Li2IBr (Amm2)

Li2IBr was built from Ag2ClBr (Amm2; itself made from AgCl by substitution) by replacing Ag by Li, then replacing Li by Cu, then replacing Cu by Li, then replacing Cl by I.

Method
Quantum ESPRESSO relaxed the cell in PBEsol, with GBRV 1.5 ultrasoft PBEsol pseudopotentials, cutoffs of 45 Ry for the orbitals and 360 Ry for the density, and Gaussian smearing of 0.02 eV. That geometry also served for the hybrid HSE06@PBE (GPAW) and MS2 (GPAW). A copy was also relaxed with the machine-learned potential SevenNet-l3i5.

Computing times, on virtual CPUs of a shared server
Method | k-points | One run
PBEsol (Quantum ESPRESSO) | 8×8×8 | not given
MS2 (GPAW) | 8×8×8 | 7.4 min on 2 CPUs
HSE06@PBE (GPAW) | 4×5×5 | 96 s on 2 CPUs
SevenNet-l3i5 | n/a | under 1 s on 1 CPU
One run is the wall time to compute the 4-atom cell from scratch, at fixed geometry with those k-points, plus any analysis of its bands, orbitals and charges, which differs between methods.

An atom moved by 1.0 Å as the cell relaxed, so its bonds may not be those that it was built with. Spin-orbit coupling is left out of the properties listed below, though the crystal holds I. The formation energy's elemental references include the Br2 molecule and the I2 molecule.

Structure
data_Li2IBr
_symmetry_space_group_name_H-M 'Amm2'
_symmetry_Int_Tables_number 38
_cell_length_a 3.916
_cell_length_b 3.895
_cell_length_c 13.748
_cell_angle_alpha 90
_cell_angle_beta 90
_cell_angle_gamma 90
loop_
_atom_site_label
_atom_site_fract_x
_atom_site_fract_y
_atom_site_fract_z
I1 0 0 0.8692
Br1 0.5 0 0.1427
Li1 0.5 0 0.3262
Li2 0 0 0.6618

Properties
Band gap (eV): PBEsol gives 3.54, HSE06@PBE gives 4.52, MS2 gives 4.36
Formation energy (eV/atom): PBEsol gives −1.469, SevenNet-l3i5 gives −1.414
Volume per atom (Å³): PBEsol gives 26.22, SevenNet-l3i5 gives 28.20
Harmonic-mean electron mass (m_e): PBEsol gives 0.365, MS2 gives 0.404

In PBEsol the gap is indirect; the valence edge is mainly I p; the conduction edge is mainly Li s.

Stability
At 0 K, SevenNet-l3i5 finds almost no stiffness against one strain.